Relaxed structures: Y2ScInN4

In Y2ScInN4, one In atom in 4 was replaced by Al, Si or Ti. All runs used one cell of 32 atoms, in which the atoms and the lattice relaxed.

Y2ScInN4 (R3m), relaxed in r2SCAN (VASP):
{"group": "R3m", "cell": {"a": 3.372, "c": 32.513}, "sites": [["In", "3a", 0, 0, 0.748], ["N", "3a", 0, 0, 0.1219], ["N", "3a", 0, 0, 0.3728], ["N", "3a", 0, 0, 0.6292], ["N", "3a", 0, 0, 0.8748], ["Sc", "3a", 0, 0, 0.0026], ["Y", "3a", 0, 0, 0.2527], ["Y", "3a", 0, 0, 0.4978]]}

Al substituting for In in Y2ScInN4 (R3m), 1 in 4, relaxed in r2SCAN (VASP):
{"group": "R3m", "cell": {"a": 6.701, "c": 32.292}, "sites": [["Al", "3a", 0, 0, 0.7485], ["In", "9b", 0.0004, 0.5002, 0.7478], ["N", "3a", 0, 0, 0.1217], ["N", "3a", 0, 0, 0.3731], ["N", "3a", 0, 0, 0.6292], ["N", "3a", 0, 0, 0.8749], ["N", "9b", 0.0037, 0.5018, 0.6299], ["N", "9b", 0.0173, 0.5086, 0.3751], ["N", "9b", 0.1676, 0.3352, 0.2076], ["N", "9b", 0.1749, 0.3497, 0.453], ["Sc", "3a", 0, 0, 0.0024], ["Sc", "9b", 0.1687, 0.3374, 0.3371], ["Y", "3a", 0, 0, 0.2531], ["Y", "3a", 0, 0, 0.4966], ["Y", "9b", 0.0004, 0.5002, 0.2526], ["Y", "9b", 0.0013, 0.5006, 0.4971]]}

Al substituting for In in Y2ScInN4 (R3m), 1 in 4, relaxed in PBEsol (VASP):
{"group": "R3m", "cell": {"a": 6.661, "c": 32.023}, "sites": [["Al", "3a", 0, 0, 0.2514], ["In", "9b", 0.1669, 0.3337, 0.5855], ["N", "3a", 0, 0, 0.1251], ["N", "3a", 0, 0, 0.3708], ["N", "3a", 0, 0, 0.6274], ["N", "3a", 0, 0, 0.878], ["N", "9b", 0.0019, 0.501, 0.1258], ["N", "9b", 0.0168, 0.5084, 0.8802], ["N", "9b", 0.1684, 0.3369, 0.7035], ["N", "9b", 0.1751, 0.3503, 0.9586], ["Sc", "3a", 0, 0, 0.9974], ["Sc", "9b", 0.0037, 0.5019, 0.9963], ["Y", "3a", 0, 0, 0.5035], ["Y", "3a", 0, 0, 0.7468], ["Y", "9b", 0.1668, 0.3337, 0.0806], ["Y", "9b", 0.1672, 0.3344, 0.8361]]}

Si substituting for In in Y2ScInN4 (R3m), 1 in 4, relaxed in r2SCAN (VASP) (doubtful: the result may have an error that comes from the set-up or the analysis):
32
Lattice="-3.2971 5.8177 0.1365 -3.3897 -5.8712 0 -0.1882 4.0228 10.9303" pbc="T T T"
Sc -0.005 0 0.002
Sc -4.962 -2.995 0.151
Sc -3.279 -0.081 0.151
N -3.228 -3.767 1.391
N -1.744 -1.196 1.391
N -3.243 1.869 1.387
N -4.548 -1.291 1.636
Si -3.036 -2.164 2.269
In -5.048 0.904 2.792
In -3.31 3.915 2.792
In -1.855 1.068 2.865
N -5.459 3.149 3.896
N -3.487 5.924 4.052
N -3.563 0.223 4.203
N -1.978 2.97 4.203
Y -1.945 -0.85 5.38
Y -0.238 2.105 5.38
Y -1.841 4.974 5.46
Y -3.584 2.066 5.554
N -3.563 -1.86 6.836
N -1.887 1.087 6.865
N -5.256 1.053 6.953
N -3.542 4.021 6.953
Y -3.535 0.086 8.305
Y -1.845 3.014 8.305
Y -3.481 5.921 8.346
Y -5.185 2.991 8.393
N -3.483 2.008 9.742
N -1.763 4.929 9.829
N -5.178 4.886 9.913
N -3.433 7.908 9.913
Sc -5.06 6.832 11.055

Si substituting for In in Y2ScInN4 (R3m), 1 in 4, relaxed in PBEsol (VASP) (doubtful: the result may have an error that comes from the set-up or the analysis):
32
Lattice="-3.2842 5.7722 0.1099 -3.3568 -5.8141 0 -0.1523 3.964 10.813" pbc="T T T"
Sc -0.025 0.012 0.019
Sc -4.942 -2.95 0.131
Sc -3.275 -0.063 0.131
Sc -4.865 2.806 0.11
N -3.236 -3.727 1.382
N -1.749 -1.152 1.382
N -3.245 1.87 1.354
N -4.546 -1.254 1.605
Si -3.04 -2.124 2.284
In -4.994 0.901 2.739
In -3.28 3.87 2.739
In -1.802 1.037 2.796
N -5.369 3.097 3.842
N -3.434 5.856 3.993
N -3.491 0.177 4.128
N -1.902 2.93 4.128
Y -1.887 -0.858 5.322
Y -0.203 2.059 5.322
Y -1.798 4.911 5.382
Y -3.527 2.034 5.459
N -3.5 -1.858 6.762
N -1.843 1.061 6.784
N -5.181 1.031 6.858
N -3.486 3.967 6.858
Y -3.481 0.074 8.209
Y -1.807 2.973 8.209
Y -3.439 5.859 8.241
Y -5.126 2.957 8.283
N -3.441 1.984 9.636
N -1.735 4.875 9.719
N -5.127 4.841 9.789
N -3.401 7.829 9.789

Ti substituting for In in Y2ScInN4 (R3m), 1 in 4, relaxed in r2SCAN (VASP):
{"group": "R3m", "cell": {"a": 6.695, "c": 32.452}, "sites": [["In", "9b", 0.0025, 0.5012, 0.2516], ["N", "3a", 0, 0, 0.1252], ["N", "3a", 0, 0, 0.3709], ["N", "3a", 0, 0, 0.6259], ["N", "3a", 0, 0, 0.8798], ["N", "9b", 0.0008, 0.5004, 0.1255], ["N", "9b", 0.014, 0.507, 0.8795], ["N", "9b", 0.1687, 0.3375, 0.7026], ["N", "9b", 0.18, 0.36, 0.9576], ["Sc", "3a", 0, 0, 0.9986], ["Sc", "9b", 0.0014, 0.5007, 0.9979], ["Ti", "3a", 0, 0, 0.2552], ["Y", "3a", 0, 0, 0.5022], ["Y", "3a", 0, 0, 0.7477], ["Y", "9b", 0.1668, 0.3336, 0.081], ["Y", "9b", 0.1677, 0.3355, 0.8359]]}

Ti substituting for In in Y2ScInN4 (R3m), 1 in 4, relaxed in PBEsol (VASP):
{"group": "R3m", "cell": {"a": 6.648, "c": 32.182}, "sites": [["In", "9b", 0, 0.5, 0.2522], ["N", "3a", 0, 0, 0.1251], ["N", "3a", 0, 0, 0.3707], ["N", "3a", 0, 0, 0.6258], ["N", "3a", 0, 0, 0.8794], ["N", "9b", 0.0019, 0.501, 0.1257], ["N", "9b", 0.0209, 0.5104, 0.88], ["N", "9b", 0.1685, 0.337, 0.7028], ["N", "9b", 0.1783, 0.3565, 0.9583], ["Sc", "3a", 0, 0, 0.9985], ["Sc", "9b", 0.0035, 0.5017, 0.9975], ["Ti", "3a", 0, 0, 0.2525], ["Y", "3a", 0, 0, 0.5026], ["Y", "3a", 0, 0, 0.7472], ["Y", "9b", 0.1668, 0.3337, 0.0809], ["Y", "9b", 0.1673, 0.3346, 0.8354]]}
